Relaxed structures: RbBrF2

In RbBrF2, every Rb atom was replaced by Na or Cs. Each began in the structure of RbBrF2, and the atoms and the lattice relaxed within its symmetry.

RbBrF2 (R-3m), relaxed in PBEsol (VASP):
{"group": "R-3m", "cell": {"a": 4.55, "c": 17.979}, "sites": [["Br", "3b", 0, 0, 0.5], ["F", "6c", 0, 0, 0.3899], ["Rb", "3a", 0, 0, 0]]}

RbBrF2 (R-3m), relaxed in SOGGA (VASP):
{"group": "R-3m", "cell": {"a": 4.563, "c": 17.902}, "sites": [["Br", "3b", 0, 0, 0.5], ["F", "6c", 0, 0, 0.3897], ["Rb", "3a", 0, 0, 0]]}

NaBrF2 (R-3m), relaxed in PBEsol (VASP):
{"group": "R-3m", "cell": {"a": 3.767, "c": 17.755}, "sites": [["Br", "3b", 0, 0, 0.5], ["F", "6c", 0, 0, 0.3879], ["Na", "3a", 0, 0, 0]]}

NaBrF2 (R-3m), relaxed in SOGGA (VASP):
{"group": "R-3m", "cell": {"a": 3.77, "c": 17.723}, "sites": [["Br", "3b", 0, 0, 0.5], ["F", "6c", 0, 0, 0.3879], ["Na", "3a", 0, 0, 0]]}

NaBrF2 (R-3m), relaxed in r2SCAN (VASP):
{"group": "R-3m", "cell": {"a": 3.742, "c": 17.7}, "sites": [["Br", "3b", 0, 0, 0.5], ["F", "6c", 0, 0, 0.3873], ["Na", "3a", 0, 0, 0]]}

CsBrF2 (R-3m), relaxed in PBEsol (VASP):
{"group": "R-3m", "cell": {"a": 4.88, "c": 17.845}, "sites": [["Br", "3b", 0, 0, 0.5], ["Cs", "3a", 0, 0, 0], ["F", "6c", 0, 0, 0.3893]]}

CsBrF2 (R-3m), relaxed in SOGGA (VASP):
{"group": "R-3m", "cell": {"a": 4.888, "c": 17.765}, "sites": [["Br", "3b", 0, 0, 0.5], ["Cs", "3a", 0, 0, 0], ["F", "6c", 0, 0, 0.389]]}

CsBrF2 (R-3m), held on the lattice of RbBrF2, relaxed in PBEsol (VASP):
{"group": "R-3m", "cell": {"a": 4.55, "c": 17.98}, "sites": [["Br", "3b", 0, 0, 0.5], ["Cs", "3a", 0, 0, 0], ["F", "6c", 0, 0, 0.3909]]}

CsBrF2 (R-3m), held on the lattice of RbBrF2, relaxed in SOGGA (VASP):
{"group": "R-3m", "cell": {"a": 4.563, "c": 17.9}, "sites": [["Br", "3b", 0, 0, 0.5], ["Cs", "3a", 0, 0, 0], ["F", "6c", 0, 0, 0.3906]]}

CsBrF2 (R-3m), held on the lattice of RbBrF2, relaxed in r2SCAN (VASP):
{"group": "R-3m", "cell": {"a": 4.603, "c": 17.606}, "sites": [["Br", "3b", 0, 0, 0.5], ["Cs", "3a", 0, 0, 0], ["F", "6c", 0, 0, 0.3888]]}
